Relaxed structures: FrRbK2Cl4

In FrRbK2Cl4, a fraction x of the Cl atoms was replaced by Br. Every composition used one cell of 8 atoms with 4 of these sites, and the atoms and the lattice relaxed.

FrRbK2Cl4 (P2/m), relaxed in r2SCAN (VASP):
{"group": "P2/m", "cell": {"a": 8.052, "b": 4.63, "c": 8.135, "beta": 109.15}, "sites": [["Cl", "2m", 0.2534, 0, 0.7302], ["Cl", "2n", 0.2697, 0.5, 0.2786], ["Fr", "1a", 0, 0, 0], ["K", "1f", 0, 0.5, 0.5], ["K", "1g", 0.5, 0, 0.5], ["Rb", "1e", 0.5, 0.5, 0]]}

FrRbK2Cl4 (P2/m), relaxed in MS1 (VASP):
{"group": "P2/m", "cell": {"a": 8.139, "b": 4.687, "c": 8.199, "beta": 109.25}, "sites": [["Cl", "2m", 0.2527, 0, 0.7314], ["Cl", "2n", 0.2679, 0.5, 0.2766], ["Fr", "1a", 0, 0, 0], ["K", "1f", 0, 0.5, 0.5], ["K", "1g", 0.5, 0, 0.5], ["Rb", "1e", 0.5, 0.5, 0]]}

FrRbK2Cl4 (P2/m), relaxed in M06-SX (VASP):
{"group": "P2/m", "cell": {"a": 8.061, "b": 4.63, "c": 8.194, "beta": 108.99}, "sites": [["Cl", "2m", 0.2538, 0, 0.7295], ["Cl", "2n", 0.2707, 0.5, 0.2801], ["Fr", "1a", 0, 0, 0], ["K", "1f", 0, 0.5, 0.5], ["K", "1g", 0.5, 0, 0.5], ["Rb", "1e", 0.5, 0.5, 0]]}

FrRbK2BrCl3 (Pm), relaxed in PBEsol (VASP):
{"group": "Pm", "cell": {"a": 8.092, "b": 4.639, "c": 8.142, "beta": 109.56}, "sites": [["Br", "1a", 0.2529, 0, 0.7307], ["Cl", "1a", 0.7466, 0, 0.2685], ["Cl", "1b", 0.268, 0.5, 0.2747], ["Cl", "1b", 0.733, 0.5, 0.725], ["Fr", "1a", 0.9963, 0, 0.0042], ["K", "1a", 0.505, 0, 0.4958], ["K", "1b", 0.9915, 0.5, 0.4932], ["Rb", "1b", 0.5067, 0.5, 0.0079]]}

FrRbK2BrCl3 (Pm), relaxed in MS1 (VASP):
{"group": "Pm", "cell": {"a": 8.256, "b": 4.735, "c": 8.309, "beta": 109.57}, "sites": [["Br", "1a", 0.2526, 0, 0.731], ["Cl", "1a", 0.7477, 0, 0.2698], ["Cl", "1b", 0.2684, 0.5, 0.2739], ["Cl", "1b", 0.7331, 0.5, 0.7234], ["Fr", "1a", 0.9956, 0, 0.0038], ["K", "1a", 0.5041, 0, 0.4956], ["K", "1b", 0.9914, 0.5, 0.494], ["Rb", "1b", 0.5072, 0.5, 0.0085]]}

FrRbK2BrCl3 (Pm), relaxed in HSE06 (VASP):
{"group": "Pm", "cell": {"a": 8.238, "b": 4.724, "c": 8.285, "beta": 109.61}, "sites": [["Br", "1a", 0.2531, 0, 0.7318], ["Cl", "1a", 0.7474, 0, 0.2689], ["Cl", "1b", 0.2682, 0.5, 0.2731], ["Cl", "1b", 0.7332, 0.5, 0.7241], ["Fr", "1a", 0.9957, 0, 0.0037], ["K", "1a", 0.504, 0, 0.4957], ["K", "1b", 0.9915, 0.5, 0.4944], ["Rb", "1b", 0.5069, 0.5, 0.0084]]}

FrRbK2Br2Cl2 (P2/m), relaxed in PBEsol (VASP):
{"group": "P2/m", "cell": {"a": 8.206, "b": 4.691, "c": 8.255, "beta": 109.87}, "sites": [["Br", "2m", 0.253, 0, 0.7306], ["Cl", "2n", 0.2669, 0.5, 0.2733], ["Fr", "1a", 0, 0, 0], ["K", "1f", 0, 0.5, 0.5], ["K", "1g", 0.5, 0, 0.5], ["Rb", "1e", 0.5, 0.5, 0]]}

FrRbK2Br2Cl2 (P2/m), relaxed in MS1 (VASP):
{"group": "P2/m", "cell": {"a": 8.376, "b": 4.789, "c": 8.427, "beta": 109.83}, "sites": [["Br", "2m", 0.2522, 0, 0.7302], ["Cl", "2n", 0.2675, 0.5, 0.2737], ["Fr", "1a", 0, 0, 0], ["K", "1f", 0, 0.5, 0.5], ["K", "1g", 0.5, 0, 0.5], ["Rb", "1e", 0.5, 0.5, 0]]}

FrRbK2Br2Cl2 (P2/m), relaxed in HSE06 (VASP):
{"group": "P2/m", "cell": {"a": 8.357, "b": 4.777, "c": 8.403, "beta": 109.91}, "sites": [["Br", "2m", 0.2525, 0, 0.7309], ["Cl", "2n", 0.2674, 0.5, 0.2728], ["Fr", "1a", 0, 0, 0], ["K", "1f", 0, 0.5, 0.5], ["K", "1g", 0.5, 0, 0.5], ["Rb", "1e", 0.5, 0.5, 0]]}

FrRbK2Br2Cl2 (P2/m), relaxed in M06-SX (VASP):
{"group": "P2/m", "cell": {"a": 8.288, "b": 4.732, "c": 8.401, "beta": 109.61}, "sites": [["Br", "2m", 0.2535, 0, 0.7284], ["Cl", "2n", 0.2702, 0.5, 0.2777], ["Fr", "1a", 0, 0, 0], ["K", "1f", 0, 0.5, 0.5], ["K", "1g", 0.5, 0, 0.5], ["Rb", "1e", 0.5, 0.5, 0]]}

FrRbK2Br3Cl (Pm), relaxed in PBEsol (VASP):
{"group": "Pm", "cell": {"a": 8.279, "b": 4.747, "c": 8.327, "beta": 109.55}, "sites": [["Br", "1a", 0.2535, 0, 0.7322], ["Br", "1a", 0.7475, 0, 0.2691], ["Br", "1b", 0.7321, 0.5, 0.7246], ["Cl", "1b", 0.2665, 0.5, 0.2735], ["Fr", "1a", 0.0073, 0, 0.0076], ["K", "1a", 0.4907, 0, 0.4911], ["K", "1b", 0.0046, 0.5, 0.4977], ["Rb", "1b", 0.4979, 0.5, 0.0042]]}

FrRbK2Br3Cl (Pm), relaxed in MS1 (VASP):
{"group": "Pm", "cell": {"a": 8.444, "b": 4.842, "c": 8.517, "beta": 109.47}, "sites": [["Br", "1a", 0.251, 0, 0.7297], ["Br", "1a", 0.7463, 0, 0.2674], ["Br", "1b", 0.7337, 0.5, 0.7262], ["Cl", "1b", 0.268, 0.5, 0.2759], ["Fr", "1a", 0.0093, 0, 0.009], ["K", "1a", 0.4924, 0, 0.4927], ["K", "1b", 0.0032, 0.5, 0.4963], ["Rb", "1b", 0.496, 0.5, 0.0027]]}

FrRbK2Br3Cl (Pm), relaxed in HSE06 (VASP):
{"group": "Pm", "cell": {"a": 8.425, "b": 4.833, "c": 8.489, "beta": 109.52}, "sites": [["Br", "1a", 0.2516, 0, 0.7307], ["Br", "1a", 0.7462, 0, 0.267], ["Br", "1b", 0.7336, 0.5, 0.7266], ["Cl", "1b", 0.2676, 0.5, 0.2749], ["Fr", "1a", 0.0088, 0, 0.0086], ["K", "1a", 0.4924, 0, 0.4927], ["K", "1b", 0.0033, 0.5, 0.4967], ["Rb", "1b", 0.4964, 0.5, 0.0029]]}

FrRbK2Br4 (P2/m), relaxed in PBEsol (VASP):
{"group": "P2/m", "cell": {"a": 8.357, "b": 4.811, "c": 8.405, "beta": 109.27}, "sites": [["Br", "2m", 0.253, 0, 0.7325], ["Br", "2n", 0.2674, 0.5, 0.2753], ["Fr", "1a", 0, 0, 0], ["K", "1f", 0, 0.5, 0.5], ["K", "1g", 0.5, 0, 0.5], ["Rb", "1e", 0.5, 0.5, 0]]}

FrRbK2Br4 (P2/m), relaxed in MS1 (VASP):
{"group": "P2/m", "cell": {"a": 8.533, "b": 4.91, "c": 8.599, "beta": 109.22}, "sites": [["Br", "2m", 0.2525, 0, 0.7321], ["Br", "2n", 0.2671, 0.5, 0.2753], ["Fr", "1a", 0, 0, 0], ["K", "1f", 0, 0.5, 0.5], ["K", "1g", 0.5, 0, 0.5], ["Rb", "1e", 0.5, 0.5, 0]]}

FrRbK2Br4 (P2/m), relaxed in HSE06 (VASP):
{"group": "P2/m", "cell": {"a": 8.512, "b": 4.901, "c": 8.569, "beta": 109.27}, "sites": [["Br", "2m", 0.2528, 0, 0.7328], ["Br", "2n", 0.267, 0.5, 0.2747], ["Fr", "1a", 0, 0, 0], ["K", "1f", 0, 0.5, 0.5], ["K", "1g", 0.5, 0, 0.5], ["Rb", "1e", 0.5, 0.5, 0]]}
